PbSn4S5 (C2/m)

PbSn4S5 was derived from PbSn4Se5 (C2/m) by replacing Se by S.

How was it computed?
The geometry is from r2SCAN (our DFT code, 500 eV cutoff) under symmetry constraints. Values from PBEsol (our DFT code) and the machine-learned potential PET-MAD-S 1.6 follow a separate relaxation.

Computing times, on virtual CPUs of a shared AMD EPYC server
Method | k-points | One run
r2SCAN (our DFT code) | 6×6×6 | 2.1 min on 1 CPU
r2SCAN (VASP) | 6×6×6 | not given
PBEsol (our DFT code) | 6×6×6 | 69 s on 1 CPU
PET-MAD-S 1.6 | n/a | under 1 s on 1 CPU
One run is the wall time to compute the 10-atom cell from scratch, at fixed geometry with those k-points, plus any analysis of its bands, orbitals and charges, which differs between methods.

A machine-learned potential finds that this structure, once disturbed, distorts and gains at least 13 meV per atom. The formation energy's elemental references include the S8 molecule.

What does the calculation predict?
Formation energy (eV/atom): r2SCAN gives −0.465, PBEsol gives −0.487, PET-MAD-S 1.6 gives −0.480
Volume per atom (Å³): r2SCAN gives 24.94, PBEsol gives 24.05, PET-MAD-S 1.6 gives 25.16
Bulk modulus (GPa): PBEsol gives 60, PET-MAD-S 1.6 gives 55
Shear modulus (GPa): PBEsol gives 33, PET-MAD-S 1.6 gives 28

It has no band gap in r2SCAN.

What is known of its stability?
The polar vibrations of monochalcogenides of Ge, Sn or Pb are sensitive to the pseudopotential, the basis and, with a narrow gap or none, the k-mesh. Under one functional, two programs can differ on them by tens of cm⁻¹, and even on whether the cell is stable, so a difference between methods needn't come from the functional. At 0 K, PBEsol finds no imaginary vibration at the zone centre, though PET-MAD-S 1.6 finds it unstable, with imaginary vibration at the zone centre (down to 57i cm⁻¹).

Where are the atoms?
{"space_group": "C2/m (No. 12)", "abc_angstrom": [13.703, 4.132, 10.119], "angles": [90, 119.48, 90], "sites": [["S", "2c", 0, 0, 0.5], ["S", "4i", 0.2024, 0, 0.3062], ["S", "4i", 0.3957, 0, 0.1017], ["Sn", "4i", 0.1995, 0, 0.7985], ["Sn", "4i", 0.3994, 0, 0.5977], ["Pb", "2a", 0, 0, 0]]}